Relaxed structures from a DFT study of B on P's site in AlP (F-43m)

They can include metastable forms and reference structures, such as a clean host or a free molecule. Learned potentials proposed many of the starting structures, and made any amorphous part.

A periodic cell (Al27BP26, charge -1, net moment 1 μB), relaxed in HSE06:
54
Lattice="-8.2175 0 8.2175 0 8.2175 8.2175 -8.2175 8.2175 0" pbc="T T T"
Al -8.219 5.485 2.749
Al -10.926 8.214 2.729
P -9.531 9.618 4.038
P -4.105 4.098 4.109
P -6.825 6.851 4.095
Al -8.213 8.216 5.433
Al -8.225 2.732 5.507
Al -10.955 5.486 5.478
Al -5.487 5.466 5.478
Al -13.702 8.213 5.519
Al -10.955 10.945 5.476
P -4.105 6.841 6.837
P -9.591 6.882 6.835
P -6.845 9.581 6.828
P -9.592 12.32 6.844
P -6.844 4.099 6.875
P -12.385 9.619 6.908
Al -8.229 5.49 8.196
Al -10.985 8.217 8.217
Al -5.473 8.213 8.208
Al -8.213 10.946 8.208
Al -10.965 13.686 8.224
Al -16.311 8.312 8.355
Al -13.877 10.9 8.418
P -9.563 4.102 9.576
P -12.334 6.846 9.594
P -6.851 6.857 9.586
B -15.066 9.503 9.582
P -9.591 9.586 9.583
P -4.104 9.587 9.584
P -12.347 12.317 9.597
P -6.851 12.327 9.582
P -9.579 15.058 9.57
Al -13.821 8.314 10.813
Al -16.251 10.9 10.752
Al -10.955 5.466 10.941
Al -8.221 8.218 10.965
Al -10.972 10.945 10.971
Al -5.482 10.95 10.955
Al -13.679 13.713 10.97
P -9.59 6.835 12.323
P -12.353 9.553 12.298
P -6.845 9.586 12.341
P -15.065 12.321 12.287
P -9.589 12.323 12.335
P -12.317 15.1 12.335
Al -10.954 8.23 13.69
Al -13.69 10.952 13.662
Al -16.426 13.682 13.688
P -9.563 9.553 15.091
P -12.323 12.321 15.051
P -15.089 15.063 15.075
Al -10.938 10.949 16.419
Al -13.691 13.701 16.422

A periodic cell (Al27BP26, charge -1, net moment 1 μB), relaxed in DD-RSH-CAM:
54
Lattice="-8.2175 0 8.2175 0 8.2175 8.2175 -8.2175 8.2175 0" pbc="T T T"
Al -8.219 5.485 2.748
Al -10.925 8.213 2.729
P -9.531 9.618 4.04
P -4.105 4.099 4.109
P -6.827 6.85 4.097
Al -8.214 8.216 5.435
Al -8.226 2.731 5.504
Al -10.955 5.486 5.478
Al -5.488 5.466 5.479
Al -13.701 8.213 5.517
Al -10.955 10.946 5.476
P -4.105 6.841 6.837
P -9.592 6.882 6.835
P -6.845 9.58 6.829
P -9.592 12.321 6.844
P -6.846 4.1 6.873
P -12.386 9.619 6.907
Al -8.23 5.49 8.197
Al -10.986 8.216 8.217
Al -5.473 8.213 8.209
Al -8.214 10.946 8.208
Al -10.965 13.686 8.224
Al -16.31 8.31 8.35
Al -13.879 10.902 8.413
P -9.562 4.101 9.578
P -12.334 6.847 9.595
P -6.851 6.857 9.586
B -15.067 9.501 9.582
P -9.592 9.586 9.583
P -4.102 9.587 9.584
P -12.348 12.317 9.595
P -6.851 12.327 9.581
P -9.578 15.059 9.569
Al -13.822 8.312 10.817
Al -16.248 10.902 10.757
Al -10.955 5.466 10.941
Al -8.222 8.218 10.964
Al -10.974 10.945 10.97
Al -5.481 10.95 10.954
Al -13.678 13.713 10.969
P -9.591 6.835 12.324
P -12.354 9.553 12.299
P -6.845 9.586 12.339
P -15.062 12.322 12.289
P -9.59 12.323 12.333
P -12.316 15.1 12.335
Al -10.954 8.23 13.69
Al -13.689 10.951 13.665
Al -16.426 13.682 13.688
P -9.563 9.553 15.09
P -12.322 12.321 15.053
P -15.087 15.062 15.073
Al -10.936 10.949 16.42
Al -13.69 13.701 16.423
